Computed properties of Nb8Re (I4/mmm)

This crystal was built from Nb8Mo (I4/mmm) by replacing Mo by Re.

Method
r2SCAN: meta-GGA DFT (our DFT code), gave the structure
HSE06: hybrid DFT (our DFT code), relaxed for itself
PBEsol: plane-wave DFT (our DFT code), relaxed for itself
PET-OMat-S: machine-learned potential, relaxed for itself

Computing times, on virtual CPUs of a shared AMD EPYC server
Method | k-points | One run
r2SCAN (our DFT code) | 9×9×9 | 80 s on 1 CPU
r2SCAN (VASP) | 9×9×9 | not given
PBEsol (our DFT code) | 9×9×9 | 41 s on 1 CPU
r2SCAN (our DFT code, second run) | 9×9×9 | 41 s on 1 CPU
HSE12s (our DFT code) | 9×9×9 | 45 s on 16 CPUs
HSE06 (our DFT code) | 9×9×9 | 51 s on 16 CPUs
PET-OMat-S | n/a | under 1 s on 1 CPU
PBEsol+DMFT (w2dynamics) | 12×12×12 | not given
One run is the wall time to compute the 9-atom cell from scratch, at fixed geometry with those k-points, plus any analysis of its bands, orbitals and charges, which differs between methods. DMFT's k-points and times are for primitive cells, which can have fewer atoms, and one run covers its bands and all the iterations of its loop.

r2SCAN: This metal's shear constants change too much with the k-mesh or smearing to give. HSE06 tends to make a metal's bands too wide and its moments too large, so a GGA is often nearer to measurement. The density of states is a broadened average over interpolated bands, and can be 20% or more from the value at the Fermi level itself.

Structure
The crystal is tetragonal (I4/mmm). Its primitive cell in POSCAR format:
Nb8Re
1.0
0 0 -3.2508
4.929 -4.929 -1.6254
-4.929 -4.929 1.6254
Nb Re
8 1
Direct
0.662 0 0.324
0.338 0 0.676
0.338 0.324 0
0.662 0.676 0
0.6676 0.3324 0.6676
0.3324 0.6676 0.3324
0 0.6676 0.6676
0 0.3324 0.3324
0 0 0

Properties
Property | r2SCAN | HSE06 | PBEsol | PET-OMat-S
Formation energy (eV/atom) | −0.101 | −0.115 | −0.088 | −0.079
Volume per atom (Å³) | 17.55 | 17.37 | 17.09 | 17.86
Bulk modulus (GPa) | 193 | n/a | 201 | 186
Density of states at E_F (states/eV per atom) | 1.09 | 0.93 | 1.09 | n/a
Shear modulus (GPa) | n/a | n/a | 39 | 27
Debye temperature from elasticity (K) | n/a | n/a | 258 | 216
Highest phonon at Γ (cm⁻¹) | n/a | n/a | 219 | 212

It has no band gap in r2SCAN, and the states at the Fermi level are mainly Nb d. It has none in HSE12s or HSE06 either. The tight-binding model GFN1-xTB disagrees on the bulk modulus, giving 100 GPa. Dynamical mean-field theory (PBEsol+DMFT in w2dynamics; U = 3 eV and J = 0.48 eV on Nb d) describes the paramagnet at 600 K. Such results depend on U and J. The paramagnet is a Fermi liquid. It has a mass enhancement of 1.1 and no large unscreened d moment.

Stability
At 0 K, PBEsol finds no imaginary vibration at the zone centre, though HSE06 finds it unstable against strain.